SrPbMg2O2S2 (P3m1)

This crystal was derived from SrPbZn2O2S2 (P3m1) by replacing Zn by Mg.

Method
r2SCAN+rVV10: meta-GGA DFT (our DFT code), gave the structure
HSE06: hybrid DFT (VASP), at the r2SCAN+rVV10 geometry
rVV10: plane-wave DFT (our DFT code), relaxed for itself

Computing times, on virtual CPUs of a shared AMD EPYC server
Method | k-points | One run
r2SCAN+rVV10 (our DFT code) | 12×12×3 | 70 s on 1 CPU
rVV10 (our DFT code) | 12×12×3 | 53 s on 1 CPU
r2SCAN+rVV10 (VASP) | 12×12×3 | not given
mBEEF (VASP) | 12×12×3 | not given
HSE03 (our DFT code) | 7×7×2 | 50 s on 2 CPUs
HSE06 (VASP) | 7×7×2 | not given
HSE06+BSE (VASP) | 9×9×3 | not given
One run is the wall time to compute the 8-atom cell from scratch, at fixed geometry with those k-points, plus any analysis of its bands, orbitals and charges, which differs between methods. The time of a method with +BSE in its name includes its semilocal bands and screening, but not the run whose gap it borrows.

Spin-orbit coupling is left out of the properties listed below, though the crystal holds Pb. The formation energy's elemental references include the S8 molecule.

Structure
data_SrPbMg2O2S2
_symmetry_space_group_name_H-M 'P3m1'
_symmetry_Int_Tables_number 156
_cell_length_a 3.92
_cell_length_b 3.92
_cell_length_c 12.042
_cell_angle_alpha 90
_cell_angle_beta 90
_cell_angle_gamma 120
loop_
_atom_site_label
_atom_site_fract_x
_atom_site_fract_y
_atom_site_fract_z
O1 0 0 0.0663
O2 0 0 0.5715
S1 0.3333 0.6667 0.3033
S2 0.6667 0.3333 0.8111
Mg1 0 0 0.224
Mg2 0 0 0.7303
Sr1 0.3333 0.6667 0.9983
Pb1 0.6667 0.3333 0.4944

Properties
Property | Method and value
Band gap (eV) | r2SCAN+rVV10 gives 3.04, HSE06 gives 3.58, rVV10 gives 2.49
Formation energy (eV/atom) | r2SCAN+rVV10 gives −2.015, rVV10 gives −1.953
Volume per atom (Å³) | r2SCAN+rVV10 gives 20.03, rVV10 gives 20.65
Bulk modulus (GPa) | rVV10 gives 64
Harmonic-mean electron mass (m_e) | r2SCAN+rVV10 gives 0.402, rVV10 gives 0.359
Shear modulus (GPa) | rVV10 gives 28

In r2SCAN+rVV10 the gap is indirect; the valence edge is mainly O p, Pb s and S p. Local-orbital rev-vdW-DF2 in the program CP2K has no result, as it failed a test of convergence. Excitons were added by the Bethe-Salpeter equation (HSE06+BSE, in VASP), on r2SCAN bands moved rigidly to the gap of HSE06. In tests, such excitons' binding energies lay 10 to 90% above those of published calculations. The ions are held still. In a polar crystal their screening weakens the real binding, at times severalfold if it is well under 1 eV. The equation's k-mesh and limited bands can put its refractive index 5% off, or 10% near the absorption edge. HSE06's gap is often 1 to 3 eV too narrow in a wide-gap crystal, and about 1 eV in a thin film, which puts the excitons too low by as much, and an index up to 15% too high. In HSE06+BSE, the lowest direct exciton's binding energy is 0.56 eV, the lowest bright exciton's energy is 3.44 eV and the mean refractive index at 589 nm is 2.41. The binding energy counts from the smallest direct gap, and that exciton is bright.

Stability
At 0 K, r2SCAN+rVV10 finds no imaginary vibration at the zone centre.